Relaxed structures: MgZrPtPd

One point defect at a time was put into MgZrPtPd: Pd-on-Zr antisite; Pt-on-Zr antisite; Pd-on-Pt antisite. The perfect cell has 32 atoms. Its lattice was held, and the atoms relaxed.

MgZrPtPd (F-43m), relaxed in PBEsol:
{"group": "F-43m", "cell": {"a": 6.471}, "sites": [["Mg", "4a", 0, 0, 0], ["Pd", "4d", 0.25, 0.25, 0.75], ["Pt", "4c", 0.25, 0.25, 0.25], ["Zr", "4b", 0, 0, 0.5]]}

MgZrPtPd (F-43m), relaxed in r2SCAN+rVV10:
{"group": "F-43m", "cell": {"a": 6.489}, "sites": [["Mg", "4a", 0, 0, 0], ["Pd", "4d", 0.25, 0.25, 0.75], ["Pt", "4c", 0.25, 0.25, 0.25], ["Zr", "4b", 0, 0, 0.5]]}

A neutral Pd-on-Zr antisite in MgZrPtPd (F-43m), 32-atom cell, relaxed in r2SCAN:
{"group": "F-43m", "cell": {"a": 13.021}, "sites": [["Mg", "4a", 0, 0, 0], ["Mg", "4b", 0, 0, 0.5], ["Mg", "24g", 0.0091, 0.25, 0.75], ["Pd", "4d", 0.25, 0.25, 0.75], ["Pd", "16e", 0.1237, 0.1237, 0.6237], ["Pd", "16e", 0.1287, 0.1287, 0.1287], ["Pt", "16e", 0.1215, 0.1215, 0.8785], ["Pt", "16e", 0.1261, 0.1261, 0.3739], ["Zr", "4c", 0.25, 0.25, 0.25], ["Zr", "24f", 0, 0, 0.2496]]}

A neutral Pd-on-Zr antisite in MgZrPtPd (F-43m), 32-atom cell, relaxed in PBEsol:
{"group": "F-43m", "cell": {"a": 12.942}, "sites": [["Mg", "4a", 0, 0, 0], ["Mg", "4b", 0, 0, 0.5], ["Mg", "24g", 0.0084, 0.25, 0.75], ["Pd", "4d", 0.25, 0.25, 0.75], ["Pd", "16e", 0.124, 0.124, 0.624], ["Pd", "16e", 0.1284, 0.1284, 0.1284], ["Pt", "16e", 0.1222, 0.1222, 0.8778], ["Pt", "16e", 0.1261, 0.1261, 0.3739], ["Zr", "4c", 0.25, 0.25, 0.25], ["Zr", "24f", 0, 0, 0.2496]]}

A neutral Pd-on-Zr antisite in MgZrPtPd (F-43m), 32-atom cell, relaxed in r2SCAN+rVV10:
{"group": "F-43m", "cell": {"a": 12.978}, "sites": [["Mg", "4a", 0, 0, 0], ["Mg", "4b", 0, 0, 0.5], ["Mg", "24g", 0.0088, 0.25, 0.75], ["Pd", "4d", 0.25, 0.25, 0.75], ["Pd", "16e", 0.1241, 0.1241, 0.6241], ["Pd", "16e", 0.1286, 0.1286, 0.1286], ["Pt", "16e", 0.122, 0.122, 0.878], ["Pt", "16e", 0.126, 0.126, 0.374], ["Zr", "4c", 0.25, 0.25, 0.25], ["Zr", "24f", 0, 0, 0.2496]]}

A neutral Pt-on-Zr antisite in MgZrPtPd (F-43m), 32-atom cell, relaxed in r2SCAN:
{"group": "F-43m", "cell": {"a": 13.021}, "sites": [["Mg", "4a", 0, 0, 0], ["Mg", "4b", 0, 0, 0.5], ["Mg", "24g", 0.0088, 0.25, 0.75], ["Pd", "16e", 0.1247, 0.1247, 0.6247], ["Pd", "16e", 0.1288, 0.1288, 0.1288], ["Pt", "4d", 0.25, 0.25, 0.75], ["Pt", "16e", 0.1227, 0.1227, 0.8773], ["Pt", "16e", 0.1259, 0.1259, 0.3741], ["Zr", "4c", 0.25, 0.25, 0.25], ["Zr", "24f", 0, 0, 0.2494]]}

A neutral Pt-on-Zr antisite in MgZrPtPd (F-43m), 32-atom cell, relaxed in PBEsol:
{"group": "F-43m", "cell": {"a": 12.942}, "sites": [["Mg", "4a", 0, 0, 0], ["Mg", "4b", 0, 0, 0.5], ["Mg", "24g", 0.0079, 0.25, 0.75], ["Pd", "16e", 0.1249, 0.1249, 0.6249], ["Pd", "16e", 0.1284, 0.1284, 0.1284], ["Pt", "4d", 0.25, 0.25, 0.75], ["Pt", "16e", 0.1233, 0.1233, 0.8767], ["Pt", "16e", 0.126, 0.126, 0.374], ["Zr", "4c", 0.25, 0.25, 0.25], ["Zr", "24f", 0, 0, 0.2494]]}

A neutral Pt-on-Zr antisite in MgZrPtPd (F-43m), 32-atom cell, relaxed in r2SCAN+rVV10:
{"group": "F-43m", "cell": {"a": 12.978}, "sites": [["Mg", "4a", 0, 0, 0], ["Mg", "4b", 0, 0, 0.5], ["Mg", "24g", 0.0085, 0.25, 0.75], ["Pd", "16e", 0.1249, 0.1249, 0.6249], ["Pd", "16e", 0.1287, 0.1287, 0.1287], ["Pt", "4d", 0.25, 0.25, 0.75], ["Pt", "16e", 0.1231, 0.1231, 0.8769], ["Pt", "16e", 0.1259, 0.1259, 0.3741], ["Zr", "4c", 0.25, 0.25, 0.25], ["Zr", "24f", 0, 0, 0.2494]]}

A neutral Pd-on-Pt antisite in MgZrPtPd (F-43m), 32-atom cell, relaxed in r2SCAN:
{"group": "F-43m", "cell": {"a": 13.021}, "sites": [["Mg", "16e", 0.1246, 0.1246, 0.6246], ["Mg", "16e", 0.1249, 0.1249, 0.1249], ["Pd", "4a", 0, 0, 0], ["Pd", "4c", 0.25, 0.25, 0.25], ["Pd", "4d", 0.25, 0.25, 0.75], ["Pd", "24f", 0, 0, 0.2488], ["Pt", "4b", 0, 0, 0.5], ["Pt", "24g", 0, 0.25, 0.75], ["Zr", "16e", 0.125, 0.125, 0.375], ["Zr", "16e", 0.1259, 0.1259, 0.8741]]}

A neutral Pd-on-Pt antisite in MgZrPtPd (F-43m), 32-atom cell, relaxed in PBEsol:
{"group": "F-43m", "cell": {"a": 12.942}, "sites": [["Mg", "16e", 0.1247, 0.1247, 0.6247], ["Mg", "16e", 0.1248, 0.1248, 0.1248], ["Pd", "4a", 0, 0, 0], ["Pd", "4c", 0.25, 0.25, 0.25], ["Pd", "4d", 0.25, 0.25, 0.75], ["Pd", "24f", 0, 0, 0.2491], ["Pt", "4b", 0, 0, 0.5], ["Pt", "24g", 0, 0.25, 0.75], ["Zr", "16e", 0.125, 0.125, 0.375], ["Zr", "16e", 0.1258, 0.1258, 0.8742]]}

A neutral Pd-on-Pt antisite in MgZrPtPd (F-43m), 32-atom cell, relaxed in r2SCAN+rVV10:
{"group": "F-43m", "cell": {"a": 12.978}, "sites": [["Mg", "16e", 0.1246, 0.1246, 0.6246], ["Mg", "16e", 0.1249, 0.1249, 0.1249], ["Pd", "4a", 0, 0, 0], ["Pd", "4c", 0.25, 0.25, 0.25], ["Pd", "4d", 0.25, 0.25, 0.75], ["Pd", "24f", 0, 0, 0.249], ["Pt", "4b", 0, 0, 0.5], ["Pt", "24g", 0, 0.25, 0.75], ["Zr", "16e", 0.125, 0.125, 0.375], ["Zr", "16e", 0.1258, 0.1258, 0.8742]]}
